Trigonal Pd5Si from first principles

This crystal was built from Pd5Sn (R32) by replacing Sn by Si.

Method
Our DFT code relaxed the cell in r2SCAN, with our DFT code's soft PAW datasets, plane waves to 500 eV, Gaussian smearing of 0.1 eV. That geometry also served for RPA@r2SCAN (VASP). A copy was also relaxed with the hybrid HSE06 (our DFT code) and PBEsol (our DFT code).

Computing times, on virtual CPUs of a shared AMD EPYC server
Method | k-points | One run
r2SCAN (our DFT code) | 9×9×9 | 69 s on 1 CPU
PBEsol (our DFT code) | 9×9×9 | 36 s on 1 CPU
SCAN+rVV10 (VASP) | 9×9×9 | not given
r2SCAN+SOC (our DFT code) | 9×9×9 | 2.6 min on 1 CPU
HSE06 (our DFT code) | 7×7×7 | 1.9 min on 4 CPUs
RPA@r2SCAN (VASP) | n/a | not given
One run is the wall time to compute the 6-atom cell from scratch, at fixed geometry with those k-points, plus any analysis of its bands, orbitals and charges, which differs between methods. The RPA's time for a cell covers about twenty starts of its program, on the primitive cell and several k-meshes, which count as one run.

A machine-learned potential finds that this structure, once disturbed, distorts and gains at least 110 meV per atom. The RPA's numerical error is about 5 meV per atom in a crystal with a clear gap and 15 in one without, or at times three times that, so it doesn't resolve smaller differences. HSE06 tends to make a metal's bands too wide and its moments too large, so a GGA is often nearer to measurement. The density of states is a broadened average over interpolated bands, and can be 20% or more from the value at the Fermi level itself.

Structure
The crystal is trigonal (R32). Its primitive cell in fractional coordinates:
a, b, c = 5.256, 5.256, 5.256 Å; α, β, γ = 53.24°, 53.24°, 53.24°
Pd 0.1646 0.1646 0.1646
Pd 0.8354 0.8354 0.8354
Pd 0.6611 0.3389 0
Pd 0 0.6611 0.3389
Pd 0.3389 0 0.6611
Si 0.5 0.5 0.5

Properties
Formation energy (eV/atom): r2SCAN gives −0.258, HSE06 gives −0.357, PBEsol gives −0.302, RPA@r2SCAN gives −0.267
Volume per atom (Å³): r2SCAN gives 14.40, HSE06 gives 14.37, PBEsol gives 14.12
Density of states at E_F (states/eV per atom): r2SCAN gives 0.63, HSE06 gives 0.46, PBEsol gives 0.69
Highest phonon at Γ (cm⁻¹): r2SCAN gives 239, HSE06 gives 241

It has no band gap in r2SCAN, and the states at the Fermi level are mainly Pd d. It has none in HSE06 either.

Stability
At 0 K, r2SCAN finds it unstable, with imaginary vibration at the zone centre (down to 32i cm⁻¹).